Computed properties of La3Al4Sn2 (C2/m)

La3Al4Sn2 was modelled from La3Ga4Sn2 (C2/m) by replacing Ga by Tl, then replacing Tl by Al.

Method
Structure relaxed by r2SCAN in the program VASP. Relaxed separately: PBEsol (VASP) and the machine-learned potential SevenNet-0.

Computing times, on virtual CPUs of a shared Intel Xeon server
Method | k-points | One run
r2SCAN (VASP) | 8×8×4 | 5.3 min on 16 CPUs
PBEsol (VASP) | 8×8×4 | 3.8 min on 4 CPUs
SevenNet-0 | n/a | under 1 s on 1 CPU
One run is the wall time to compute the 9-atom cell from scratch, at fixed geometry with those k-points, plus any analysis of its bands, orbitals and charges, which differs between methods.

The density of states is a broadened average over interpolated bands, and can be 20% or more from the value at the Fermi level itself.

Structure
The crystal is monoclinic, C2/m (No. 12), with a = 11.914 Å, b = 4.515 Å, c = 9.009 Å, β = 101.4°. Its sites are Al 4i (0.0456, 0, 0.386), 4i (0.7315, 0, 0.054); Sn 4i (0.6159, 0, 0.279); La 2a (0, 0, 0), 4i (0.3350, 0, 0.331).

Properties
Formation energy (eV/atom): r2SCAN gives −0.663, PBEsol gives −0.591, SevenNet-0 gives −0.596
Volume per atom (Å³): r2SCAN gives 26.39, PBEsol gives 25.37, SevenNet-0 gives 26.40
Bulk modulus (GPa): SevenNet-0 gives 58
Density of states within 0.4 eV of E_F (states/eV per atom): r2SCAN gives 0.36, PBEsol gives 0.41

It has no band gap in r2SCAN, and the states at the Fermi level are mainly La d.

Stability
At 0 K, SevenNet-0 finds no imaginary vibration in a supercell of 36 atoms.